Relaxed structures: Ag3NO3Se

In Ag3NO3Se, one Ag atom in 12 was replaced by Ca or Pt. All runs used one cell of 32 atoms, in which the atoms and the lattice relaxed.

Ca substituting for Ag in Ag3NO3Se (R3c), 1 in 12, relaxed in r2SCAN:
32
Lattice="4.388 -7.3556 0.3513 8.731 -0.0271 0.4249 0.3902 4.7561 7.454" pbc="T T T"
Ag 7.358 -1.903 0.517
Se 8.853 -4.913 1.117
N 8.866 -0.396 1.055
O 10.079 -5.986 1.622
O 7.409 -5.501 1.751
O 9.146 -3.471 1.946
Ag 5.132 -0.579 2.206
Ag 5.865 -3.848 2.259
Se 8.796 -0.019 2.718
Ag 11.059 -2.757 2.87
O 12.804 -5.702 3.133
N 4.38 -2.387 3.146
O 7.557 -0.823 3.509
O 10.2 -0.309 3.613
Ag 3.142 1.018 3.851
Ag 6.539 2.035 3.88
Ag 8.042 -3.18 4.185
Se 4.638 -2.412 4.845
N 4.614 2.295 4.791
O 5.849 -3.533 5.236
Ag 9.971 -1.883 5.635
O 5.153 -0.967 5.562
Ag 7.339 -0.615 5.988
Ag 9.764 1.856 6.116
O 12.025 -2.767 6.24
Se 4.77 2.187 6.514
N 9.275 -0.058 6.855
O 6.226 1.512 7.06
O 4.698 3.729 7.196
O 3.581 1.281 7.271
Ag 2.587 4.272 7.487
Ca 3.807 -1.003 7.561

Ca substituting for Ag in Ag3NO3Se (R3c), 1 in 12, relaxed in PBEsol:
32
Lattice="4.4775 -7.3269 0.5215 8.7005 -0.1531 0.597 0.4669 4.6059 7.4491" pbc="T T T"
Ag 7.273 -1.972 0.605
N 8.793 -0.61 1.186
Se 8.905 -4.917 1.395
O 10.091 -6.1 1.804
O 7.436 -5.461 2.052
O 9.316 -3.53 2.279
Ag 5.105 -0.631 2.289
Ag 5.999 -3.839 2.467
Se 8.79 -0.277 2.884
O 1.599 -0.372 3.063
Ag 11.188 -2.965 3.246
N 4.516 -2.426 3.242
O 12.792 -5.934 3.482
O 7.663 -1.168 3.769
Ag 3.145 0.887 3.932
Ag 6.428 1.759 3.931
Ag 8.313 -3.235 4.624
N 4.573 2.149 4.853
Se 4.775 -2.484 4.975
O 5.957 -3.679 5.295
Ag 10.287 -1.729 5.844
O 5.353 -1.083 5.762
Ag 7.46 -0.824 6.274
Ag 9.803 1.666 6.339
O 12.097 -2.927 6.532
Se 4.788 2.024 6.602
N 9.31 -0.193 7.095
O 6.293 1.378 7.08
O 4.677 3.567 7.29
O 3.649 1.063 7.377
Ag 2.575 4.045 7.418
Ca 4.001 -1.161 7.766

Pt substituting for Ag in Ag3NO3Se (R3c), 1 in 12, relaxed in r2SCAN:
32
Lattice="4.0386 -6.9461 -0.0287 8.67 0.349 -0.4555 -0.2355 4.5225 7.6494" pbc="T T T"
Pt 3.563 -4.967 0.005
Ag 1.82 -0.322 0.019
Se 8.487 -4.502 0.334
N 8.551 0.554 0.362
O 6.972 -5.03 0.833
O 9.568 -5.555 1.042
O 8.761 -2.999 1.021
Ag 10.939 -2.689 1.265
Ag 5.463 -3.752 1.683
Ag 4.727 -0.461 1.857
Se 8.479 0.389 2.143
N 4.133 -2.373 2.581
O 7.289 -0.71 2.579
O 9.931 -0.199 2.726
O 8.14 1.801 2.958
Ag 7.751 -2.563 3.553
Ag 2.748 1.009 3.632
Ag 6.098 2.055 3.699
Se 4.029 -2.415 4.315
O 11.181 -2.538 4.393
N 4.125 2.487 4.431
O 4.314 -0.878 4.914
O 5.121 -3.441 5.048
Ag 9.912 -1.118 5.45
Ag 6.35 -0.379 5.515
Ag 8.942 2.025 5.529
Se 4.051 2.436 6.156
N 8.337 0.088 6.251
O 2.877 1.306 6.651
O 5.523 1.992 6.822
O 3.612 3.872 6.875
Ag 6.955 3.584 7.228

Pt substituting for Ag in Ag3NO3Se (R3c), 1 in 12, relaxed in PBEsol:
32
Lattice="3.9722 -6.8121 -0.0277 8.61 0.391 -0.605 -0.3365 4.373 7.6753" pbc="T T T"
Pt 3.509 -4.87 -0.036
Ag 1.774 -0.343 0.064
Se 8.424 -4.415 0.24
N 8.478 0.605 0.175
O 6.856 -4.887 0.676
O 9.45 -5.538 0.95
O 8.741 -2.922 0.95
Ag 5.413 -3.678 1.653
Ag 2.267 -2.962 1.672
Ag 4.626 -0.448 1.887
Se 8.355 0.433 2.023
O 7.202 -0.749 2.414
N 4.091 -2.351 2.563
O 7.923 1.815 2.88
O 1.227 -0.492 3.233
Ag 7.635 -2.499 3.49
Ag 2.675 1.053 3.566
Ag 5.962 1.972 3.701
O 10.963 -2.439 4.181
Se 3.924 -2.413 4.32
N 4.034 2.464 4.384
O 4.261 -0.883 4.944
O 4.948 -3.501 5.084
Ag 9.728 -1.119 5.311
Ag 6.3 -0.433 5.395
Ag 8.722 1.988 5.471
Se 3.903 2.37 6.136
N 8.217 0.057 6.157
O 2.74 1.174 6.566
O 5.386 1.95 6.819
O 3.396 3.786 6.873
Ag 6.785 3.538 7.104

Pt substituting for Ag in Ag3NO3Se (R3c), 1 in 12, relaxed in HSE06:
32
Lattice="4.2138 -7.1865 0.0189 8.7567 0.195 -0.2217 -0.1102 4.7047 7.8201" pbc="T T T"
Ag 1.82 -0.352 0.024
Pt 3.794 -5.161 0.095
Se 8.682 -4.767 0.528
N 8.671 0.432 0.644
O 7.171 -5.165 1.095
O 9.709 -5.903 1.159
O 9.122 -3.314 1.195
Ag 11.25 -3.063 1.664
Ag 5.626 -3.847 1.821
Ag 4.798 -0.573 1.982
Se 8.64 0.249 2.394
N 4.297 -2.488 2.769
O 7.572 -0.945 2.81
O 1.371 -0.387 3.189
O 8.188 1.626 3.187
Ag 8.089 -2.798 3.788
Ag 2.818 1.094 3.867
Ag 6.172 1.971 3.901
Se 4.229 -2.504 4.494
N 4.246 2.493 4.68
O 11.46 -2.655 4.825
O 4.632 -1.006 5.085
O 5.254 -3.604 5.185
Ag 10.217 -1.169 5.833
Ag 9.096 1.913 5.826
Ag 6.584 -0.493 5.913
Se 4.227 2.478 6.396
N 8.58 -0.013 6.626
O 3.176 1.289 6.946
O 5.731 2.178 7.029
O 3.695 3.892 7.059
Ag 7.124 3.755 7.608
